Relaxed structures: Ta2Co

In Ta2Co, every Co atom was replaced by Ru, Rh or Ir. Each began in the structure of Ta2Co, and the atoms and the lattice relaxed within its symmetry.

Ta2Co (I4/mcm), relaxed in LDA (VASP):
{"group": "I4/mcm", "cell": {"a": 6.018, "c": 4.886}, "sites": [["Co", "4a", 0, 0, 0.25], ["Ta", "8h", 0.1608, 0.3392, 0.5]]}

Ta2Ru (I4/mcm), relaxed in r2SCAN (our DFT code):
{"group": "I4/mcm", "cell": {"a": 6.205, "c": 5.344}, "sites": [["Ru", "4a", 0, 0, 0.25], ["Ta", "8h", 0.1611, 0.3389, 0]]}

Ta2Ru (I4/mcm), relaxed in PBEsol (our DFT code):
{"group": "I4/mcm", "cell": {"a": 6.189, "c": 5.279}, "sites": [["Ru", "4a", 0, 0, 0.25], ["Ta", "8h", 0.1599, 0.3401, 0]]}

Ta2Ru (I4/mcm), relaxed in LDA (VASP):
{"group": "I4/mcm", "cell": {"a": 6.155, "c": 5.252}, "sites": [["Ru", "4a", 0, 0, 0.25], ["Ta", "8h", 0.1593, 0.3407, 0]]}

Ta2Rh (I4/mcm), relaxed in LDA (VASP):
{"group": "I4/mcm", "cell": {"a": 6.21, "c": 5.113}, "sites": [["Rh", "4a", 0, 0, 0.25], ["Ta", "8h", 0.1561, 0.3439, 0]]}

Ta2Ir (I4/mcm), relaxed in r2SCAN (our DFT code):
{"group": "I4/mcm", "cell": {"a": 6.294, "c": 5.254}, "sites": [["Ir", "4a", 0, 0, 0.25], ["Ta", "8h", 0.1572, 0.3428, 0]]}

Ta2Ir (I4/mcm), relaxed in PBEsol (our DFT code):
{"group": "I4/mcm", "cell": {"a": 6.273, "c": 5.21}, "sites": [["Ir", "4a", 0, 0, 0.25], ["Ta", "8h", 0.1566, 0.3434, 0]]}

Ta2Ir (I4/mcm), relaxed in LDA (VASP):
{"group": "I4/mcm", "cell": {"a": 6.239, "c": 5.198}, "sites": [["Ir", "4a", 0, 0, 0.25], ["Ta", "8h", 0.1559, 0.3441, 0]]}

Ta2Rh (I4/mcm), held on the lattice of Ta2Co, relaxed in r2SCAN (our DFT code):
{"group": "I4/mcm", "cell": {"a": 6.079, "c": 4.967}, "sites": [["Rh", "4a", 0, 0, 0.25], ["Ta", "8h", 0.1551, 0.3449, 0]]}

Ta2Rh (I4/mcm), held on the lattice of Ta2Co, relaxed in PBEsol (our DFT code):
{"group": "I4/mcm", "cell": {"a": 6.059, "c": 4.922}, "sites": [["Rh", "4a", 0, 0, 0.25], ["Ta", "8h", 0.1547, 0.3453, 0.5]]}

Ta2Rh (I4/mcm), held on the lattice of Ta2Co, relaxed in LDA (VASP):
{"group": "I4/mcm", "cell": {"a": 6.018, "c": 4.886}, "sites": [["Rh", "4a", 0, 0, 0.25], ["Ta", "8h", 0.1542, 0.3458, 0.5]]}
